Relaxed structures: ZrB2

A uniaxial stress strained ZrB2 along [11-20]. Positive strain is tensile. The atoms and the rest of the lattice relaxed, so that the only stress is the imposed one.

ZrB2 (P6/mmm), +1.2% uniaxial strain along [11-20], relaxed in PBE (VASP):
{"group": "Cmmm", "cell": {"a": 3.209, "b": 5.49, "c": 3.534}, "sites": [["B", "4j", 0, 0.3336, 0.5], ["Zr", "2a", 0, 0, 0]]}

ZrB2 (P6/mmm), +1.2% uniaxial strain along [11-20], relaxed in r2SCAN (VASP):
{"group": "Cmmm", "cell": {"a": 3.205, "b": 5.483, "c": 3.542}, "sites": [["B", "4j", 0, 0.3336, 0.5], ["Zr", "2a", 0, 0, 0]]}

ZrB2 (P6/mmm), +2.4% uniaxial strain along [11-20], relaxed in PBE (VASP):
{"group": "Cmmm", "cell": {"a": 3.247, "b": 5.487, "c": 3.523}, "sites": [["B", "4j", 0, 0.3339, 0.5], ["Zr", "2a", 0, 0, 0]]}

ZrB2 (P6/mmm), +2.4% uniaxial strain along [11-20], relaxed in r2SCAN (VASP):
{"group": "Cmmm", "cell": {"a": 3.243, "b": 5.481, "c": 3.531}, "sites": [["B", "4j", 0, 0.334, 0.5], ["Zr", "2a", 0, 0, 0]]}

ZrB2 (P6/mmm), +3.6% uniaxial strain along [11-20], relaxed in PBE (VASP):
{"group": "Cmmm", "cell": {"a": 3.285, "b": 5.485, "c": 3.512}, "sites": [["B", "4j", 0, 0.3342, 0.5], ["Zr", "2a", 0, 0, 0]]}

ZrB2 (P6/mmm), +3.6% uniaxial strain along [11-20], relaxed in PBEsol (GPAW):
{"group": "Cmmm", "cell": {"a": 3.266, "b": 5.455, "c": 3.47}, "sites": [["B", "4j", 0, 0.334, 0.5], ["Zr", "2a", 0, 0, 0]]}

ZrB2 (P6/mmm), +3.6% uniaxial strain along [11-20], relaxed in r2SCAN (VASP):
{"group": "Cmmm", "cell": {"a": 3.281, "b": 5.479, "c": 3.521}, "sites": [["B", "4j", 0, 0.3343, 0.5], ["Zr", "2a", 0, 0, 0]]}

ZrB2 (P6/mmm), +3.6% uniaxial strain along [11-20], other dimensions held, relaxed in PBE (VASP):
{"group": "Cmmm", "cell": {"a": 3.285, "b": 5.492, "c": 3.546}, "sites": [["B", "4j", 0, 0.3341, 0.5], ["Zr", "2a", 0, 0, 0]]}

ZrB2 (P6/mmm), +3.6% uniaxial strain along [11-20], other dimensions held, relaxed in r2SCAN (VASP):
{"group": "Cmmm", "cell": {"a": 3.281, "b": 5.486, "c": 3.553}, "sites": [["B", "4j", 0, 0.3343, 0.5], ["Zr", "2a", 0, 0, 0]]}
